Sr3HfTiO7 (I4mm)

The starting structure is that of Sr3Ti2O7 (I4/mmm), with 1/2 of the Ti replaced by Hf in one ordered arrangement.

The geometry is from PBEsol (VASP, 520 eV cutoff) under symmetry constraints. Single-point runs followed with MS2 (VASP). Values from the machine-learned potential MACE-MPA-0 follow a separate relaxation.

Computing times, on virtual CPUs of a shared server
Method | k-points | One run
PBEsol (VASP) | 6×6×6 | 4.2 min on 1 CPU
MS2 (VASP) | 6×6×6 | 6.5 min on 2 CPUs
MACE-MPA-0 | n/a | under 1 s on 1 CPU
One run is the wall time to compute the 12-atom cell from scratch, at fixed geometry with those k-points, plus any analysis of its bands, orbitals and charges, which differs between methods.

A machine-learned potential finds that this structure, once disturbed, distorts and gains at least 15 meV per atom.

The crystal is tetragonal (I4mm). Its primitive cell in extended XYZ format, in Å:
12
Lattice="0 2.8328 -2.8328 0 2.8328 2.8328 10.2224 0 -2.8328" pbc="T T T"
O 1.978 1.416 -1.416
O 4.08 2.833 -2.833
O 10.138 2.833 0
O 8.23 1.416 -1.416
O 8.23 4.249 -1.416
O 1.978 4.249 -1.416
O 6.274 2.833 0
Ti 8.191 2.833 0
Sr 3.839 2.833 0
Sr 10.116 2.833 -2.833
Sr 6.498 2.833 -2.833
Hf 2.005 2.833 -2.833

Hf has 6 O at 2.00 to 2.09 Å; Ti has 6 O at 1.92 to 2.00 Å.

Property | PBEsol | MACE-MPA-0 | MS2
Band gap (eV) | 1.84 | n/a | 2.22
Formation energy (eV/atom) | −3.286 | −3.318 | n/a
Volume per atom (Å³) | 13.67 | 14.17 | n/a
Harmonic-mean electron mass (m_e) | 0.651 | n/a | 0.703
Harmonic-mean hole mass (m_e) | 1.38 | n/a | 1.39

In PBEsol the gap is indirect; the valence edge is mainly O p; the conduction edge is mainly Ti d.

At 0 K, MACE-MPA-0 finds it unstable, with imaginary vibration at the zone centre (down to 169i cm⁻¹).